Relaxed structures: ScPd7As2

One point defect at a time was put into ScPd7As2: As vacancy; Pd vacancy (10-fold site). The perfect cell has 30 atoms. Its lattice was held, and the atoms relaxed.

ScPd7As2 (I4/mmm), relaxed in r2SCAN:
{"group": "I4/mmm", "cell": {"a": 4.011, "c": 20.27}, "sites": [["As", "4e", 0, 0, 0.3282], ["Pd", "2b", 0, 0, 0.5], ["Pd", "4d", 0, 0.5, 0.25], ["Pd", "8g", 0, 0.5, 0.0988], ["Sc", "2a", 0, 0, 0]]}

ScPd7As2 (I4/mmm), relaxed in PBEsol:
{"group": "I4/mmm", "cell": {"a": 3.98, "c": 20.126}, "sites": [["As", "4e", 0, 0, 0.3281], ["Pd", "2b", 0, 0, 0.5], ["Pd", "4d", 0, 0.5, 0.25], ["Pd", "8g", 0, 0.5, 0.0987], ["Sc", "2a", 0, 0, 0]]}

A neutral As vacancy in ScPd7As2 (I4/mmm), 30-atom cell, relaxed in r2SCAN:
{"group": "Fmm2", "cell": {"a": 5.673, "b": 17.019, "c": 20.27}, "sites": [["As", "4a", 0, 0, 0.3256], ["As", "8c", 0, 0.1607, 0.1702], ["As", "8c", 0, 0.165, 0.826], ["Pd", "4a", 0, 0, 0.5012], ["Pd", "8b", 0.25, 0.25, 0.101], ["Pd", "8b", 0.25, 0.25, 0.2473], ["Pd", "8b", 0.25, 0.25, 0.3993], ["Pd", "8c", 0, 0.1673, 0.0003], ["Pd", "16e", 0.2424, 0.081, 0.601], ["Pd", "16e", 0.2474, 0.0823, 0.7497], ["Pd", "16e", 0.25, 0.0832, 0.4005], ["Sc", "4a", 0, 0, 0.0044], ["Sc", "8c", 0, 0.1654, 0.5022]]}

A neutral As vacancy in ScPd7As2 (I4/mmm), 30-atom cell, relaxed in PBEsol:
{"group": "Fmm2", "cell": {"a": 5.628, "b": 16.884, "c": 20.126}, "sites": [["As", "4a", 0, 0, 0.3252], ["As", "8c", 0, 0.1609, 0.1706], ["As", "8c", 0, 0.165, 0.8258], ["Pd", "4a", 0, 0, 0.5013], ["Pd", "8b", 0.25, 0.25, 0.1011], ["Pd", "8b", 0.25, 0.25, 0.2474], ["Pd", "8b", 0.25, 0.25, 0.3994], ["Pd", "8c", 0, 0.1671, 0.0006], ["Pd", "16e", 0.2423, 0.081, 0.6013], ["Pd", "16e", 0.2464, 0.082, 0.7491], ["Pd", "16e", 0.2498, 0.0832, 0.4004], ["Sc", "4a", 0, 0, 0.0044], ["Sc", "8c", 0, 0.1655, 0.5022]]}

A neutral Pd vacancy (10-fold site) in ScPd7As2 (I4/mmm), 30-atom cell, relaxed in r2SCAN:
{"group": "F222", "cell": {"a": 5.673, "b": 17.019, "c": 20.27}, "sites": [["As", "8h", 0.25, 0.25, 0.0773], ["As", "16k", 0.2428, 0.0798, 0.5764], ["Pd", "4a", 0, 0, 0], ["Pd", "4c", 0.25, 0.25, 0.25], ["Pd", "8f", 0, 0.1648, 0], ["Pd", "8f", 0, 0.1666, 0.5], ["Pd", "8g", 0, 0, 0.1509], ["Pd", "8g", 0, 0, 0.3472], ["Pd", "8i", 0.25, 0.0842, 0.75], ["Pd", "16k", 0.0015, 0.1666, 0.35], ["Pd", "16k", 0.0042, 0.166, 0.8511], ["Sc", "4d", 0.25, 0.25, 0.75], ["Sc", "8i", 0.25, 0.0841, 0.25]]}

A neutral Pd vacancy (10-fold site) in ScPd7As2 (I4/mmm), 30-atom cell, relaxed in PBEsol:
{"group": "F222", "cell": {"a": 5.628, "b": 16.884, "c": 20.126}, "sites": [["As", "8h", 0.25, 0.25, 0.5773], ["As", "16k", 0.2409, 0.0794, 0.0759], ["Pd", "4b", 0, 0, 0.5], ["Pd", "4d", 0.25, 0.25, 0.75], ["Pd", "8f", 0, 0.1647, 0.5], ["Pd", "8f", 0, 0.167, 0], ["Pd", "8g", 0, 0, 0.1532], ["Pd", "8g", 0, 0, 0.3493], ["Pd", "8i", 0.25, 0.0843, 0.25], ["Pd", "16k", 0.0016, 0.1664, 0.85], ["Pd", "16k", 0.0047, 0.166, 0.3513], ["Sc", "4c", 0.25, 0.25, 0.25], ["Sc", "8i", 0.25, 0.0842, 0.75]]}
